Crystal record: CaVS3 (P4mm)

This crystal was built from CaTiS3 (P4mm; itself made from BaTiO3 by substitution) by replacing Ti by V.

How was it computed?
We optimised the atoms and lattice with plane-wave PBE in GPAW, keeping the symmetry. For comparison we relaxed it with the machine-learned potential SevenNet-0 and PBEsol (VASP).

Computing times, on virtual CPUs of a shared server
Method | k-points | One run
PBE (GPAW) | 8×8×7 | 2.3 min on 2 CPUs
PBEsol (VASP) | 8×8×7 | not given
MS2 (VASP) | 8×8×7 | not given
SevenNet-0 | n/a | under 1 s on 1 CPU
One run is the wall time to compute the 5-atom cell from scratch, at fixed geometry with those k-points, plus any analysis of its bands, orbitals and charges, which differs between methods.

A machine-learned potential finds that this structure, once disturbed, distorts and gains at least 15 meV per atom. The formation energy's elemental references include the S8 molecule. Bulk CaVS3 was computed with parallel spins. At its relaxed geometry under PBE, the lower of two antiparallel starts ends within 15 meV per magnetic atom, so the true order is left open.

Where are the atoms?
The crystal is tetragonal (P4mm). Its primitive cell in POSCAR format:
CaVS3
1.0
4.488 0 0
0 4.488 0
0 0 5.6512
S Ca V
3 1 1
Direct
0 0.5 0.0084
0.5 0 0.0084
0 0 0.5121
0.5 0.5 0.7029
0 0 0.1282

Ca has 8 S at 2.83 to 3.35 Å; V has 5 S at 2.17 to 2.34 Å.

What does the calculation predict?
Method | Formation energy (eV/atom) | Spin moment per atom (μB) | Volume per atom (Å³) | Bulk modulus (GPa)
PBE | −1.099 | 0.20 | 22.77 | n/a
SevenNet-0 | −1.168 | n/a | 22.22 | 42
PBEsol | n/a | 0.20 | 21.28 | n/a

It has no band gap in PBE.

What is known of its stability?
At 0 K, SevenNet-0 finds no imaginary vibration in a supercell of 40 atoms.